Relaxed structures: CsGaS2

In CsGaS2, every Ga atom was replaced by Al, Sc or In. Each began in the structure of CsGaS2, and the atoms and the lattice relaxed within its symmetry.

CsGaS2 (C2/c), relaxed in r2SCAN+SOC:
{"group": "C2/c", "cell": {"a": 7.504, "b": 12.336, "c": 5.925, "beta": 112.93}, "sites": [["Cs", "4e", 0, 0.1443, 0.75], ["Ga", "4e", 0, 0.4967, 0.25], ["S", "8f", 0.1793, 0.4006, 0.5938]]}

CsAlS2 (C2/c), relaxed in r2SCAN+SOC:
{"group": "C2/c", "cell": {"a": 7.541, "b": 12.396, "c": 5.79, "beta": 112.24}, "sites": [["Al", "4e", 0, 0.4974, 0.25], ["Cs", "4e", 0, 0.1465, 0.75], ["S", "8f", 0.1774, 0.4025, 0.5918]]}

CsScS2 (C2/c), relaxed in PBEsol:
{"group": "C2/c", "cell": {"a": 8.564, "b": 11.429, "c": 6.487, "beta": 119.02}, "sites": [["Cs", "4e", 0, 0.1386, 0.25], ["S", "8f", 0.1819, 0.3983, 0.1415], ["Sc", "4e", 0, 0.4818, 0.75]]}

CsScS2 (C2/c), relaxed in r2SCAN+SOC:
{"group": "C2/c", "cell": {"a": 8.45, "b": 11.888, "c": 6.499, "beta": 117.69}, "sites": [["Cs", "4e", 0, 0.1416, 0.25], ["S", "8f", 0.1821, 0.3994, 0.1307], ["Sc", "4e", 0, 0.4856, 0.75]]}

CsInS2 (C2/c), relaxed in r2SCAN (doubtful: two programs disagree under PBEsol):
{"group": "C2/c", "cell": {"a": 8.274, "b": 11.906, "c": 6.479, "beta": 117.58}, "sites": [["Cs", "4e", 0, 0.1393, 0.25], ["In", "4e", 0, 0.4893, 0.75], ["S", "8f", 0.1885, 0.3933, 0.1245]]}

CsInS2 (C2/c), relaxed in PBEsol (doubtful: two programs disagree under PBEsol):
{"group": "C2/c", "cell": {"a": 8.532, "b": 11.386, "c": 6.507, "beta": 119.95}, "sites": [["Cs", "4e", 0, 0.1349, 0.25], ["In", "4e", 0, 0.4879, 0.75], ["S", "8f", 0.1872, 0.3902, 0.1362]]}

CsInS2 (C2/c), relaxed in r2SCAN+SOC:
{"group": "C2/c", "cell": {"a": 8.267, "b": 11.908, "c": 6.477, "beta": 117.55}, "sites": [["Cs", "4e", 0, 0.1393, 0.25], ["In", "4e", 0, 0.4893, 0.75], ["S", "8f", 0.1885, 0.3933, 0.1243]]}

CsInS2 (C2/c), held on the lattice of CsGaS2, relaxed in r2SCAN:
{"group": "C2/c", "cell": {"a": 7.506, "b": 12.337, "c": 5.925, "beta": 112.94}, "sites": [["Cs", "4e", 0, 0.1441, 0.75], ["In", "4e", 0, 0.4905, 0.25], ["S", "8f", 0.204, 0.3895, 0.6143]]}

CsInS2 (C2/c), held on the lattice of CsGaS2, relaxed in PBEsol:
{"group": "C2/c", "cell": {"a": 7.412, "b": 12.044, "c": 5.892, "beta": 113.12}, "sites": [["Cs", "4e", 0, 0.1421, 0.75], ["In", "4e", 0, 0.4899, 0.25], ["S", "8f", 0.2077, 0.3869, 0.6171]]}

CsInS2 (C2/c), held on the lattice of CsGaS2, relaxed in r2SCAN+SOC:
{"group": "C2/c", "cell": {"a": 7.504, "b": 12.336, "c": 5.924, "beta": 112.92}, "sites": [["Cs", "4e", 0, 0.1442, 0.75], ["In", "4e", 0, 0.4905, 0.25], ["S", "8f", 0.204, 0.3895, 0.6143]]}
